Monoclinic Ga4Se3S from first principles

Ga4Se3S was derived from In4Se3S (Pm; itself made from InSe by substitution) by replacing In by Ga.

The geometry is from PBE+D3(BJ) (Quantum ESPRESSO, 50 Ry cutoff) under symmetry constraints. Single-point runs followed with G0W0@PBE (VASP). Values from the machine-learned potential SevenNet-l3i5+D3(BJ) follow a separate relaxation.

Computing times, on virtual CPUs of a shared server
Method | k-points | One run
PBE+D3(BJ) (Quantum ESPRESSO) | 4×7×3 | not given
r2SCAN+D3(BJ) (GPAW) | 4×7×3 | 2.7 min on 2 CPUs
PBE0@PBE (GPAW) | 2×4×2 | 44 s on 2 CPUs
G0W0@PBE (VASP) | 2×3×2 | not given
SevenNet-l3i5+D3(BJ) | n/a | under 1 s on 1 CPU
One run is the wall time to compute the 8-atom cell from scratch, at fixed geometry with those k-points, plus any analysis of its bands, orbitals and charges, which differs between methods.

The G0W0@PBE k-mesh misses a band edge, which was reached by a step of 0.59 eV along the PBE+D3(BJ) bands. The formation energy's elemental references include the S8 molecule.

The crystal is monoclinic (Pm). Its primitive cell in extended XYZ format, in Å:
8
Lattice="6.4519 0 0.0035 0 3.728 0 -2.1464 0 7.8605" pbc="T T T"
S 2.16 0 6.901
Se 4.293 0 3.727
Se -1.073 1.864 6.757
Se 1.084 1.864 3.716
Ga -0.005 0 2.532
Ga 6.42 0 0.092
Ga 3.234 1.864 2.519
Ga 3.258 1.864 0.074

At 0 K, PBE+D3(BJ) finds no imaginary vibration at the zone centre.

Property | Method and value
Band gap (eV) | PBE+D3(BJ) gives 0.95, G0W0@PBE gives 1.87
Formation energy (eV/atom) | PBE+D3(BJ) gives −0.597, SevenNet-l3i5+D3(BJ) gives −0.602
Volume per atom (Å³) | PBE+D3(BJ) gives 23.64, SevenNet-l3i5+D3(BJ) gives 23.82
Bulk modulus (GPa) | SevenNet-l3i5+D3(BJ) gives 34
Shear modulus (GPa) | SevenNet-l3i5+D3(BJ) gives 15

In PBE+D3(BJ) the gap is direct. The hybrid PBE0@PBE in the program GPAW disagrees on the band gap, giving 2.42 eV.